Relaxed structures: PtNiSi

Hydrostatic pressure was applied to PtNiSi. The atoms and the lattice relaxed at each pressure.

PtNiSi (F-43m), at 5 GPa, relaxed in PBE:
{"group": "F-43m", "cell": {"a": 5.566}, "sites": [["Ni", "4a", 0, 0, 0], ["Pt", "4c", 0.25, 0.25, 0.25], ["Si", "4d", 0.25, 0.25, 0.75]]}

PtNiSi (F-43m), at 10 GPa, relaxed in PBE:
{"group": "F-43m", "cell": {"a": 5.521}, "sites": [["Ni", "4a", 0, 0, 0], ["Pt", "4c", 0.25, 0.25, 0.25], ["Si", "4d", 0.25, 0.25, 0.75]]}

PtNiSi (F-43m), at 15 GPa, relaxed in PBE:
{"group": "F-43m", "cell": {"a": 5.482}, "sites": [["Ni", "4a", 0, 0, 0], ["Pt", "4c", 0.25, 0.25, 0.25], ["Si", "4d", 0.25, 0.25, 0.75]]}

PtNiSi (F-43m), at 20 GPa, relaxed in PBE:
{"group": "F-43m", "cell": {"a": 5.446}, "sites": [["Ni", "4a", 0, 0, 0], ["Pt", "4c", 0.25, 0.25, 0.25], ["Si", "4d", 0.25, 0.25, 0.75]]}
